Crystal record: GdY3V4O16 (C222)

The starting structure is Materials Project mp-1224509.

Method
VASP relaxed the atoms and the lattice in PBE+U, with PBE PAW potentials (O, V_pv, Y_sv, Gd), a 520 eV cutoff, Gaussian smearing of 0.05 eV, U = 3.25 eV on V d, U = 6 eV on Gd f and 4×4×2 k-points along the computed cell's own vectors. The spins are collinear and spin–orbit coupling is left out, so no moment has an orbital part. An atom's moment is the part within a sphere round it, so the atoms' moments needn't add up to the cell's.

Computing times, on virtual CPUs of a shared Intel Xeon server
Method | k-points | Work | Runs | Total CPU time
PBE+U (VASP) | 4×4×2 | 1 cell of 24 atoms, relaxed | 2 | 83 min
A total includes any relaxation, mostly from another method's geometry, and further runs for band edges, spin states, other properties or references, whose cells and meshes can differ.

The PBE+U formation energy is against the pure elements, each relaxed by the same method but with no U on V. It includes the fitted corrections of Wang et al. (2021) that the Materials Project uses: −0.687 eV for each O and −1.700 eV for each V. In a test on known compounds, such values lay typically 0.05 eV per atom from measured enthalpies, and over 0.18 in one case of ten. It doesn't show whether the crystal is stable against other compounds.

Structure
The crystal is orthorhombic, C222 (No. 21), with a = 6.373 Å, b = 10.225 Å, c = 10.229 Å. These and the sites are of the conventional cell, and the computed one has 24 atoms.

Element | Site | Position | Spin moment in PBE+U (μB)
O | 8l | 0.0735, 0.1590, 0.3393 | 0.00
O | 8l | 0.0742, 0.3427, 0.1557 | 0.00
O | 8l | 0.3264, 0.0929, 0.5929 | 0.00
O | 8l | 0.3246, 0.5923, 0.0923 | 0.00
V | 4k | 1/4, 1/4, 0.2471 | 0.00
V | 2c | 0, 1/2, 1/2 | 0.00
V | 2a | 0, 0, 0 | 0.00
Y | 2b | 0, 1/2, 0 | 0.00
Y | 4k | 1/4, 3/4, 0.2486 | 0.00
Gd | 2d | 0, 0, 1/2 | 6.84

Results
Property | Method and value
Net spin moment of the 24-atom cell | PBE+U gives 7.00 μB
Formation energy | PBE+U gives −3.202 eV/atom
Volume | PBE+U gives 13.89 Å³ per atom

In PBE+U the state given has parallel spins, and a gap at the computed k-points. Its spins started with sizes of 3 μB on V and 7 μB on Gd. The crystal was relaxed from a start with parallel spins. No other order was tried, so the true one is left open. The relaxation kept the symmetry of the atoms and their starting spins. Any distortions of under 0.02 Å were then averaged out.